Relaxed structures: Ga5P4Sb

Hydrostatic pressure was applied to Ga5P4Sb. The atoms and the lattice relaxed at each pressure.

Ga5P4Sb (R3m), relaxed in HSE06 (our DFT code):
{"group": "R3m", "cell": {"a": 3.956, "c": 48.623}, "sites": [["Ga", "3a", 0, 0, 0.0047], ["Ga", "3a", 0, 0, 0.1976], ["Ga", "3a", 0, 0, 0.4024], ["Ga", "3a", 0, 0, 0.5948], ["Ga", "3a", 0, 0, 0.8], ["P", "3a", 0, 0, 0.1488], ["P", "3a", 0, 0, 0.3536], ["P", "3a", 0, 0, 0.5464], ["P", "3a", 0, 0, 0.7512], ["Sb", "3a", 0, 0, 0.9505]]}

Ga5P4Sb (R3m), relaxed in HISS+SOC (our DFT code):
{"group": "R3m", "cell": {"a": 3.928, "c": 48.312}, "sites": [["Ga", "3a", 0, 0, 0.0047], ["Ga", "3a", 0, 0, 0.1976], ["Ga", "3a", 0, 0, 0.4024], ["Ga", "3a", 0, 0, 0.5948], ["Ga", "3a", 0, 0, 0.8], ["P", "3a", 0, 0, 0.1488], ["P", "3a", 0, 0, 0.3536], ["P", "3a", 0, 0, 0.5465], ["P", "3a", 0, 0, 0.7512], ["Sb", "3a", 0, 0, 0.9504]]}

Ga5P4Sb (R3m), at 1.5 GPa, relaxed in r2SCAN (our DFT code):
{"group": "R3m", "cell": {"a": 3.924, "c": 48.215}, "sites": [["Ga", "3a", 0, 0, 0.0048], ["Ga", "3a", 0, 0, 0.1976], ["Ga", "3a", 0, 0, 0.4024], ["Ga", "3a", 0, 0, 0.5947], ["Ga", "3a", 0, 0, 0.8], ["P", "3a", 0, 0, 0.1488], ["P", "3a", 0, 0, 0.3536], ["P", "3a", 0, 0, 0.5464], ["P", "3a", 0, 0, 0.7512], ["Sb", "3a", 0, 0, 0.9505]]}

Ga5P4Sb (R3m), at 1.5 GPa, relaxed in PBEsol (our DFT code):
{"group": "R3m", "cell": {"a": 3.914, "c": 48.061}, "sites": [["Ga", "3a", 0, 0, 0.0052], ["Ga", "3a", 0, 0, 0.1974], ["Ga", "3a", 0, 0, 0.4026], ["Ga", "3a", 0, 0, 0.5944], ["Ga", "3a", 0, 0, 0.8], ["P", "3a", 0, 0, 0.1486], ["P", "3a", 0, 0, 0.3537], ["P", "3a", 0, 0, 0.5461], ["P", "3a", 0, 0, 0.7512], ["Sb", "3a", 0, 0, 0.9508]]}

Ga5P4Sb (R3m), at 1.5 GPa, relaxed in SG4 (VASP):
{"group": "R3m", "cell": {"a": 3.903, "c": 47.963}, "sites": [["Ga", "3a", 0, 0, 0.2], ["Ga", "3a", 0, 0, 0.4058], ["Ga", "3a", 0, 0, 0.5973], ["Ga", "3a", 0, 0, 0.8027], ["Ga", "3a", 0, 0, 0.9946], ["P", "3a", 0, 0, 0.2488], ["P", "3a", 0, 0, 0.454], ["P", "3a", 0, 0, 0.6462], ["P", "3a", 0, 0, 0.8515], ["Sb", "3a", 0, 0, 0.0491]]}

Ga5P4Sb (R3m), at 1.5 GPa, relaxed in HSE06 (our DFT code):
{"group": "R3m", "cell": {"a": 3.931, "c": 48.336}, "sites": [["Ga", "3a", 0, 0, 0.2], ["Ga", "3a", 0, 0, 0.4053], ["Ga", "3a", 0, 0, 0.5976], ["Ga", "3a", 0, 0, 0.8024], ["Ga", "3a", 0, 0, 0.9952], ["P", "3a", 0, 0, 0.2488], ["P", "3a", 0, 0, 0.4536], ["P", "3a", 0, 0, 0.6464], ["P", "3a", 0, 0, 0.8512], ["Sb", "3a", 0, 0, 0.0494]]}

Ga5P4Sb (R3m), at 1.5 GPa, relaxed in HISS+SOC (our DFT code):
{"group": "R3m", "cell": {"a": 3.906, "c": 48.049}, "sites": [["Ga", "3a", 0, 0, 0.2], ["Ga", "3a", 0, 0, 0.4053], ["Ga", "3a", 0, 0, 0.5976], ["Ga", "3a", 0, 0, 0.8024], ["Ga", "3a", 0, 0, 0.9952], ["P", "3a", 0, 0, 0.2488], ["P", "3a", 0, 0, 0.4536], ["P", "3a", 0, 0, 0.6464], ["P", "3a", 0, 0, 0.8512], ["Sb", "3a", 0, 0, 0.0495]]}

Ga5P4Sb (R3m), at 3 GPa, relaxed in r2SCAN (our DFT code):
{"group": "R3m", "cell": {"a": 3.901, "c": 47.953}, "sites": [["Ga", "3a", 0, 0, 0.0048], ["Ga", "3a", 0, 0, 0.1976], ["Ga", "3a", 0, 0, 0.4024], ["Ga", "3a", 0, 0, 0.5946], ["Ga", "3a", 0, 0, 0.8], ["P", "3a", 0, 0, 0.1488], ["P", "3a", 0, 0, 0.3536], ["P", "3a", 0, 0, 0.5463], ["P", "3a", 0, 0, 0.7512], ["Sb", "3a", 0, 0, 0.9506]]}

Ga5P4Sb (R3m), at 3 GPa, relaxed in PBEsol (our DFT code):
{"group": "R3m", "cell": {"a": 3.891, "c": 47.786}, "sites": [["Ga", "3a", 0, 0, 0.2], ["Ga", "3a", 0, 0, 0.4056], ["Ga", "3a", 0, 0, 0.5973], ["Ga", "3a", 0, 0, 0.8026], ["Ga", "3a", 0, 0, 0.9948], ["P", "3a", 0, 0, 0.2489], ["P", "3a", 0, 0, 0.4539], ["P", "3a", 0, 0, 0.6463], ["P", "3a", 0, 0, 0.8514], ["Sb", "3a", 0, 0, 0.0491]]}

Ga5P4Sb (R3m), at 3 GPa, relaxed in SG4 (VASP):
{"group": "R3m", "cell": {"a": 3.871, "c": 47.804}, "sites": [["Ga", "3a", 0, 0, 0.2001], ["Ga", "3a", 0, 0, 0.4061], ["Ga", "3a", 0, 0, 0.5973], ["Ga", "3a", 0, 0, 0.8028], ["Ga", "3a", 0, 0, 0.9945], ["P", "3a", 0, 0, 0.2488], ["P", "3a", 0, 0, 0.4541], ["P", "3a", 0, 0, 0.6461], ["P", "3a", 0, 0, 0.8515], ["Sb", "3a", 0, 0, 0.0488]]}

Ga5P4Sb (R3m), at 3 GPa, relaxed in HSE06 (our DFT code):
{"group": "R3m", "cell": {"a": 3.909, "c": 48.072}, "sites": [["Ga", "3a", 0, 0, 0.0048], ["Ga", "3a", 0, 0, 0.1976], ["Ga", "3a", 0, 0, 0.4024], ["Ga", "3a", 0, 0, 0.5947], ["Ga", "3a", 0, 0, 0.8], ["P", "3a", 0, 0, 0.1488], ["P", "3a", 0, 0, 0.3536], ["P", "3a", 0, 0, 0.5463], ["P", "3a", 0, 0, 0.7512], ["Sb", "3a", 0, 0, 0.9507]]}

Ga5P4Sb (R3m), at 3 GPa, relaxed in HISS+SOC (our DFT code):
{"group": "R3m", "cell": {"a": 3.885, "c": 47.805}, "sites": [["Ga", "3a", 0, 0, 0.2], ["Ga", "3a", 0, 0, 0.4053], ["Ga", "3a", 0, 0, 0.5976], ["Ga", "3a", 0, 0, 0.8024], ["Ga", "3a", 0, 0, 0.9952], ["P", "3a", 0, 0, 0.2488], ["P", "3a", 0, 0, 0.4536], ["P", "3a", 0, 0, 0.6464], ["P", "3a", 0, 0, 0.8512], ["Sb", "3a", 0, 0, 0.0494]]}

Ga5P4Sb (R3m), at 4.5 GPa, relaxed in r2SCAN (our DFT code):
{"group": "R3m", "cell": {"a": 3.88, "c": 47.708}, "sites": [["Ga", "3a", 0, 0, 0.2], ["Ga", "3a", 0, 0, 0.4054], ["Ga", "3a", 0, 0, 0.5976], ["Ga", "3a", 0, 0, 0.8024], ["Ga", "3a", 0, 0, 0.9951], ["P", "3a", 0, 0, 0.2488], ["P", "3a", 0, 0, 0.4537], ["P", "3a", 0, 0, 0.6464], ["P", "3a", 0, 0, 0.8513], ["Sb", "3a", 0, 0, 0.0493]]}

Ga5P4Sb (R3m), at 4.5 GPa, relaxed in PBEsol (our DFT code):
{"group": "R3m", "cell": {"a": 3.865, "c": 47.582}, "sites": [["Ga", "3a", 0, 0, 0.0053], ["Ga", "3a", 0, 0, 0.1973], ["Ga", "3a", 0, 0, 0.4027], ["Ga", "3a", 0, 0, 0.5942], ["Ga", "3a", 0, 0, 0.8], ["P", "3a", 0, 0, 0.1486], ["P", "3a", 0, 0, 0.3538], ["P", "3a", 0, 0, 0.546], ["P", "3a", 0, 0, 0.7512], ["Sb", "3a", 0, 0, 0.951]]}

Ga5P4Sb (R3m), at 4.5 GPa, relaxed in SG4 (VASP):
{"group": "R3m", "cell": {"a": 3.848, "c": 47.579}, "sites": [["Ga", "3a", 0, 0, 0.2001], ["Ga", "3a", 0, 0, 0.4062], ["Ga", "3a", 0, 0, 0.5972], ["Ga", "3a", 0, 0, 0.8029], ["Ga", "3a", 0, 0, 0.9944], ["P", "3a", 0, 0, 0.2488], ["P", "3a", 0, 0, 0.4542], ["P", "3a", 0, 0, 0.646], ["P", "3a", 0, 0, 0.8515], ["Sb", "3a", 0, 0, 0.0487]]}

Ga5P4Sb (R3m), at 4.5 GPa, relaxed in HSE06 (our DFT code):
{"group": "R3m", "cell": {"a": 3.887, "c": 47.826}, "sites": [["Ga", "3a", 0, 0, 0.2], ["Ga", "3a", 0, 0, 0.4054], ["Ga", "3a", 0, 0, 0.5976], ["Ga", "3a", 0, 0, 0.8024], ["Ga", "3a", 0, 0, 0.9951], ["P", "3a", 0, 0, 0.2488], ["P", "3a", 0, 0, 0.4537], ["P", "3a", 0, 0, 0.6464], ["P", "3a", 0, 0, 0.8513], ["Sb", "3a", 0, 0, 0.0493]]}

Ga5P4Sb (R3m), at 4.5 GPa, relaxed in HISS+SOC (our DFT code):
{"group": "R3m", "cell": {"a": 3.866, "c": 47.579}, "sites": [["Ga", "3a", 0, 0, 0.0048], ["Ga", "3a", 0, 0, 0.1976], ["Ga", "3a", 0, 0, 0.4024], ["Ga", "3a", 0, 0, 0.5946], ["Ga", "3a", 0, 0, 0.8], ["P", "3a", 0, 0, 0.1488], ["P", "3a", 0, 0, 0.3536], ["P", "3a", 0, 0, 0.5463], ["P", "3a", 0, 0, 0.7512], ["Sb", "3a", 0, 0, 0.9507]]}

Ga5P4Sb (R3m), at 6 GPa, relaxed in r2SCAN (our DFT code):
{"group": "R3m", "cell": {"a": 3.86, "c": 47.48}, "sites": [["Ga", "3a", 0, 0, 0.0049], ["Ga", "3a", 0, 0, 0.1976], ["Ga", "3a", 0, 0, 0.4025], ["Ga", "3a", 0, 0, 0.5945], ["Ga", "3a", 0, 0, 0.8], ["P", "3a", 0, 0, 0.1487], ["P", "3a", 0, 0, 0.3536], ["P", "3a", 0, 0, 0.5462], ["P", "3a", 0, 0, 0.7512], ["Sb", "3a", 0, 0, 0.9508]]}

Ga5P4Sb (R3m), at 6 GPa, relaxed in PBEsol (our DFT code):
{"group": "R3m", "cell": {"a": 3.839, "c": 47.435}, "sites": [["Ga", "3a", 0, 0, 0.2001], ["Ga", "3a", 0, 0, 0.406], ["Ga", "3a", 0, 0, 0.5973], ["Ga", "3a", 0, 0, 0.8028], ["Ga", "3a", 0, 0, 0.9946], ["P", "3a", 0, 0, 0.2488], ["P", "3a", 0, 0, 0.4541], ["P", "3a", 0, 0, 0.6461], ["P", "3a", 0, 0, 0.8515], ["Sb", "3a", 0, 0, 0.0488]]}

Ga5P4Sb (R3m), at 6 GPa, relaxed in SG4 (VASP):
{"group": "R3m", "cell": {"a": 3.829, "c": 47.353}, "sites": [["Ga", "3a", 0, 0, 0.0056], ["Ga", "3a", 0, 0, 0.1971], ["Ga", "3a", 0, 0, 0.4028], ["Ga", "3a", 0, 0, 0.5938], ["Ga", "3a", 0, 0, 0.7999], ["P", "3a", 0, 0, 0.1485], ["P", "3a", 0, 0, 0.354], ["P", "3a", 0, 0, 0.5458], ["P", "3a", 0, 0, 0.7512], ["Sb", "3a", 0, 0, 0.9514]]}

Ga5P4Sb (R3m), at 6 GPa, relaxed in HSE06 (our DFT code):
{"group": "R3m", "cell": {"a": 3.868, "c": 47.597}, "sites": [["Ga", "3a", 0, 0, 0.0049], ["Ga", "3a", 0, 0, 0.1976], ["Ga", "3a", 0, 0, 0.4024], ["Ga", "3a", 0, 0, 0.5946], ["Ga", "3a", 0, 0, 0.8], ["P", "3a", 0, 0, 0.1487], ["P", "3a", 0, 0, 0.3536], ["P", "3a", 0, 0, 0.5462], ["P", "3a", 0, 0, 0.7512], ["Sb", "3a", 0, 0, 0.9508]]}

Ga5P4Sb (R3m), at 6 GPa, relaxed in HISS+SOC (our DFT code):
{"group": "R3m", "cell": {"a": 3.847, "c": 47.367}, "sites": [["Ga", "3a", 0, 0, 0.0049], ["Ga", "3a", 0, 0, 0.1976], ["Ga", "3a", 0, 0, 0.4024], ["Ga", "3a", 0, 0, 0.5946], ["Ga", "3a", 0, 0, 0.8], ["P", "3a", 0, 0, 0.1488], ["P", "3a", 0, 0, 0.3536], ["P", "3a", 0, 0, 0.5463], ["P", "3a", 0, 0, 0.7512], ["Sb", "3a", 0, 0, 0.9508]]}
